Computed properties of Pd2NiSiGe3 (Cm)

This crystal was built from Pd2NiGe4 (R-3m) by replacing 25% of the Ge by Si in an ordered pattern.

How was it computed?
Structure relaxed by r2SCAN in our DFT code. Also run on that structure: the hybrid HSE06 (our DFT code). Relaxed separately: PBEsol (our DFT code).

Computing times, on virtual CPUs of a shared AMD EPYC server
Method | k-points | One run
r2SCAN (our DFT code) | 8×5×8 | 3.5 min on 2 CPUs
r2SCAN (VASP) | 8×5×8 | not given
PBEsol (our DFT code) | 8×5×8 | 3.8 min on 1 CPU
r2SCAN (our DFT code, second run) | 8×5×8 | 2.6 min on 2 CPUs
HSE06 (our DFT code) | 8×5×8 | 4.3 min on 16 CPUs
HSE12s (our DFT code) | 8×5×8 | 3 min on 16 CPUs
One run is the wall time to compute the 14-atom cell from scratch, at fixed geometry with those k-points, plus any analysis of its bands, orbitals and charges, which differs between methods.

The properties listed below are for a state with no moment on Ni. HSE06 tends to make a metal's bands too wide and its moments too large, so a GGA is often nearer to measurement. The density of states is a broadened average over interpolated bands, and can be 20% or more from the value at the Fermi level itself.

Where are the atoms?
data_Pd2NiSiGe3
_symmetry_space_group_name_H-M 'Cm'
_symmetry_Int_Tables_number 8
_cell_length_a 17.865
_cell_length_b 3.828
_cell_length_c 6.598
_cell_angle_alpha 90
_cell_angle_beta 97.02
_cell_angle_gamma 90
loop_
_atom_site_label
_atom_site_fract_x
_atom_site_fract_y
_atom_site_fract_z
Ni1 0.9993 0 0.9879
Ni2 0.5002 0 0.5067
Ge1 0.2921 0 0.0985
Ge2 0.7899 0 0.5983
Si1 0.2141 0 0.4081
Ge3 0.7023 0 0.8996
Ge4 0.0584 0 0.6829
Ge5 0.5521 0 0.1808
Si2 0.4458 0 0.8153
Ge6 0.9421 0 0.3139
Pd1 0.1432 0 0.0735
Pd2 0.6448 0 0.5237
Pd3 0.3577 0 0.4622
Pd4 0.858 0 0.9487

What does the calculation predict?
Property | r2SCAN | HSE06 | PBEsol
Formation energy (eV/atom) | −0.215 | n/a | −0.315
Volume per atom (Å³) | 15.99 | n/a | 15.78
Density of states within 0.4 eV of E_F (states/eV per atom) | 0.37 | 0.30 | 0.39

It has no band gap in r2SCAN. It has none in HSE06 or HSE12s either.

What is known of its stability?
At 0 K, the machine-learned potential MACE-MPA-0 finds no imaginary vibration in a supercell of 56 atoms. Its r2SCAN energy of mixing from Pd2NiGe4 and Pd2NiSi4 in the R-3m structure is +8 meV/atom.